Relaxed structures: Hf3ZrO8

Biaxial strain was applied to Hf3ZrO8 in the (100) plane. Positive strain is tensile. Indices refer to the conventional cell of the ordered crystal (Pmm2). On the tetragonal axes of the simpler crystal in which Zr and Hf aren't told apart, (100) is of the type {100}. The atoms and the rest of the lattice relaxed, so that the only stress is the imposed one.

Hf3ZrO8 (Pmm2), -2.4% biaxial strain in the (100) plane, relaxed in PBE (VASP):
{"group": "Pmm2", "cell": {"a": 3.668, "b": 7.021, "c": 5.116}, "sites": [["Hf", "1a", 0, 0, 0.9957], ["Hf", "2h", 0.5, 0.2491, 0.5031], ["O", "1c", 0.5, 0, 0.2946], ["O", "1c", 0.5, 0, 0.7997], ["O", "1d", 0.5, 0.5, 0.2964], ["O", "1d", 0.5, 0.5, 0.7967], ["O", "2g", 0, 0.2472, 0.6997], ["O", "2g", 0, 0.2485, 0.2062], ["Zr", "1b", 0, 0.5, 0.9988]]}

Hf3ZrO8 (Pmm2), -1.2% biaxial strain in the (100) plane, relaxed in PBE (VASP):
{"group": "Pmm2", "cell": {"a": 3.632, "b": 7.108, "c": 5.179}, "sites": [["Hf", "1a", 0, 0, 0.9969], ["Hf", "2h", 0.5, 0.2491, 0.5018], ["O", "1c", 0.5, 0, 0.3002], ["O", "1c", 0.5, 0, 0.8026], ["O", "1d", 0.5, 0.5, 0.3024], ["O", "1d", 0.5, 0.5, 0.7998], ["O", "2g", 0, 0.2472, 0.6967], ["O", "2g", 0, 0.2485, 0.2006], ["Zr", "1b", 0, 0.5, 0.9999]]}

Hf3ZrO8 (Pmm2), +1.2% biaxial strain in the (100) plane, relaxed in PBE (VASP):
{"group": "Pmm2", "cell": {"a": 3.564, "b": 7.28, "c": 5.305}, "sites": [["Hf", "1a", 0, 0, 0.0009], ["Hf", "2h", 0.5, 0.249, 0.4977], ["O", "1c", 0.5, 0, 0.3099], ["O", "1c", 0.5, 0, 0.8094], ["O", "1d", 0.5, 0.5, 0.3124], ["O", "1d", 0.5, 0.5, 0.807], ["O", "2g", 0, 0.2476, 0.69], ["O", "2g", 0, 0.2484, 0.191], ["Zr", "1b", 0, 0.5, 0.003]]}

Hf3ZrO8 (Pmm2), +2.4% biaxial strain in the (100) plane, relaxed in PBE (VASP):
{"group": "Pmm2", "cell": {"a": 3.531, "b": 7.366, "c": 5.368}, "sites": [["Hf", "1a", 0, 0, 0.004], ["Hf", "2h", 0.5, 0.2491, 0.4948], ["O", "1c", 0.5, 0, 0.314], ["O", "1c", 0.5, 0, 0.8138], ["O", "1d", 0.5, 0.5, 0.3164], ["O", "1d", 0.5, 0.5, 0.8112], ["O", "2g", 0, 0.2481, 0.6858], ["O", "2g", 0, 0.2484, 0.1871], ["Zr", "1b", 0, 0.5, 0.0052]]}

Hf3ZrO8 (Pmm2), +2.4% biaxial strain in the (100) plane, other dimensions held, relaxed in PBE (VASP):
{"group": "Pmm2", "cell": {"a": 3.598, "b": 7.366, "c": 5.368}, "sites": [["Hf", "1a", 0, 0, 0.0014], ["Hf", "2h", 0.5, 0.2489, 0.4969], ["O", "1c", 0.5, 0, 0.3157], ["O", "1c", 0.5, 0, 0.8161], ["O", "1d", 0.5, 0.5, 0.3186], ["O", "1d", 0.5, 0.5, 0.8144], ["O", "2g", 0, 0.2475, 0.683], ["O", "2g", 0, 0.2483, 0.1851], ["Zr", "1b", 0, 0.5, 0.004]]}
